Relaxed structures: AuNi5

In AuNi5, a fraction x of the Au atoms was replaced by Ag. Every composition used one cell of 12 atoms with 2 of these sites, and the atoms and the lattice relaxed.

AgAuNi10 (C2/m), spin-polarized, relaxed in r2SCAN (doubtful):
{"group": "C2/m", "cell": {"a": 7.202, "b": 7.233, "c": 5.693, "beta": 108.44}, "sites": [["Ag", "2a", 0, 0, 0], ["Au", "2b", 0, 0.5, 0], ["Ni", "4e", 0.25, 0.25, 0], ["Ni", "4i", 0.1614, 0, 0.6463], ["Ni", "4i", 0.1639, 0.5, 0.6541], ["Ni", "8j", 0.0871, 0.2506, 0.3473]]}

AgNi5 (Cmmm), spin-polarized, relaxed in PBEsol:
{"group": "Cmmm", "cell": {"a": 3.583, "b": 10.689, "c": 3.578}, "sites": [["Ag", "2c", 0, 0.5, 0.5], ["Ni", "2a", 0, 0, 0], ["Ni", "4i", 0, 0.3261, 0], ["Ni", "4j", 0, 0.1736, 0.5]]}
